Crystal record: ZrW2HfSi4 (Pm)

ZrW2HfSi4 was derived from ZrW2TiSi4 (Pm; itself made from TiSi by substitution) by replacing Ti by Hf.

We optimised the atoms and lattice with plane-wave PBEsol in VASP, keeping the symmetry. For comparison we relaxed it with the machine-learned potential SevenNet-l3i5.

Computing times, on virtual CPUs of a shared server
Method | k-points | One run
PBEsol (VASP) | 8×10×6 | 2.3 min on 8 CPUs
SevenNet-l3i5 | n/a | under 1 s on 1 CPU
One run is the wall time to compute the 8-atom cell from scratch, at fixed geometry with those k-points, plus any analysis of its bands, orbitals and charges, which differs between methods.

The density of states is a broadened average over interpolated bands, and can be 20% or more from the value at the Fermi level itself.

Monoclinic, Pm (No. 6), with a = 4.953 Å, b = 3.977 Å, c = 6.256 Å, β = 90.3°
Si 1b (0.853, 1/2, 0.545), 1a (0.128, 0, 0.459), 1a (0.371, 0, 0.956), 1b (0.648, 1/2, 0.043)
Hf 1b (0.365, 1/2, 0.674)
Zr 1b (0.138, 1/2, 0.175)
W 1a (0.629, 0, 0.327), 1a (0.869, 0, 0.820)

Method | Formation energy (eV/atom) | Volume per atom (Å³) | Bulk modulus (GPa) | Density of states at E_F (states/eV per atom)
PBEsol | −0.415 | 15.40 | n/a | 0.62
SevenNet-l3i5 | −0.449 | 15.63 | 200 | n/a

It has no band gap in PBEsol.

At 0 K, SevenNet-l3i5 finds no imaginary vibration in a supercell of 64 atoms.